Relaxed structures: SrLuCuS3

Biaxial strain was applied to SrLuCuS3 in the (001) plane. Positive strain is tensile. The atoms and the rest of the lattice relaxed, so that the only stress is the imposed one.

SrLuCuS3 (Cmcm), -1.5% biaxial strain in the (001) plane, relaxed in r2SCAN (VASP):
{"group": "Cmcm", "cell": {"a": 3.835, "b": 12.782, "c": 10.094}, "sites": [["Cu", "4c", 0, 0.4697, 0.75], ["Lu", "4a", 0, 0, 0], ["S", "4c", 0, 0.0737, 0.75], ["S", "8f", 0, 0.3632, 0.5649], ["Sr", "4c", 0, 0.2517, 0.25]]}

SrLuCuS3 (Cmcm), -1.5% biaxial strain in the (001) plane, relaxed in PBE (GPAW):
{"group": "Cmcm", "cell": {"a": 3.851, "b": 12.862, "c": 10.148}, "sites": [["Cu", "4c", 0, 0.4707, 0.75], ["Lu", "4a", 0, 0, 0], ["S", "4c", 0, 0.0756, 0.75], ["S", "8f", 0, 0.3633, 0.5646], ["Sr", "4c", 0, 0.2505, 0.25]]}

SrLuCuS3 (Cmcm), +1.5% biaxial strain in the (001) plane, relaxed in r2SCAN (VASP):
{"group": "Cmcm", "cell": {"a": 3.952, "b": 13.171, "c": 9.948}, "sites": [["Cu", "4c", 0, 0.4732, 0.25], ["Lu", "4a", 0, 0, 0], ["S", "4c", 0, 0.075, 0.25], ["S", "8f", 0, 0.3671, 0.0648], ["Sr", "4c", 0, 0.252, 0.75]]}

SrLuCuS3 (Cmcm), +1.5% biaxial strain in the (001) plane, relaxed in PBE (GPAW):
{"group": "Cmcm", "cell": {"a": 3.968, "b": 13.254, "c": 9.996}, "sites": [["Cu", "4c", 0, 0.4744, 0.25], ["Lu", "4a", 0, 0, 0], ["S", "4c", 0, 0.0768, 0.25], ["S", "8f", 0, 0.3672, 0.0646], ["Sr", "4c", 0, 0.2508, 0.75]]}

SrLuCuS3 (Cmcm), +3% biaxial strain in the (001) plane, relaxed in r2SCAN (VASP):
{"group": "Cmcm", "cell": {"a": 4.011, "b": 13.366, "c": 9.882}, "sites": [["Cu", "4c", 0, 0.4747, 0.25], ["Lu", "4a", 0, 0, 0], ["S", "4c", 0, 0.0755, 0.25], ["S", "8f", 0, 0.3689, 0.0647], ["Sr", "4c", 0, 0.2523, 0.75]]}

SrLuCuS3 (Cmcm), +3% biaxial strain in the (001) plane, relaxed in PBE (GPAW):
{"group": "Cmcm", "cell": {"a": 4.027, "b": 13.45, "c": 9.926}, "sites": [["Cu", "4c", 0, 0.4759, 0.25], ["Lu", "4a", 0, 0, 0], ["S", "4c", 0, 0.0772, 0.25], ["S", "8f", 0, 0.369, 0.0645], ["Sr", "4c", 0, 0.2512, 0.75]]}

SrLuCuS3 (Cmcm), +3% biaxial strain in the (001) plane, other dimensions held, relaxed in r2SCAN (VASP):
{"group": "Cmcm", "cell": {"a": 4.011, "b": 13.366, "c": 10.017}, "sites": [["Cu", "4c", 0, 0.4747, 0.25], ["Lu", "4a", 0, 0, 0], ["S", "4c", 0, 0.0752, 0.25], ["S", "8f", 0, 0.3695, 0.0659], ["Sr", "4c", 0, 0.2516, 0.75]]}

SrLuCuS3 (Cmcm), +3% biaxial strain in the (001) plane, other dimensions held, relaxed in PBE (GPAW):
{"group": "Cmcm", "cell": {"a": 4.027, "b": 13.45, "c": 10.069}, "sites": [["Cu", "4c", 0, 0.476, 0.25], ["Lu", "4a", 0, 0, 0], ["S", "4c", 0, 0.077, 0.25], ["S", "8f", 0, 0.3698, 0.0658], ["Sr", "4c", 0, 0.2504, 0.75]]}
